Relaxed structures: Ni4GeSi

In Ni4GeSi, every Ni atom was replaced by Co, Pd or Pt. Each began in the structure of Ni4GeSi, and the atoms and the lattice relaxed within its symmetry.

Pd4GeSi (Pmn21), held on the lattice of Ni4GeSi, relaxed in PBEsol (Quantum ESPRESSO):
{"group": "Pmn2_1", "cell": {"a": 3.733, "b": 5.007, "c": 7.093}, "sites": [["Ge", "2a", 0, 0.0399, 0.6121], ["Pd", "2a", 0, 0.0941, 0.936], ["Pd", "2a", 0, 0.2119, 0.2997], ["Pd", "2a", 0, 0.5782, 0.5634], ["Pd", "2a", 0, 0.7074, 0.2013], ["Si", "2a", 0, 0.5471, 0.8875]]}
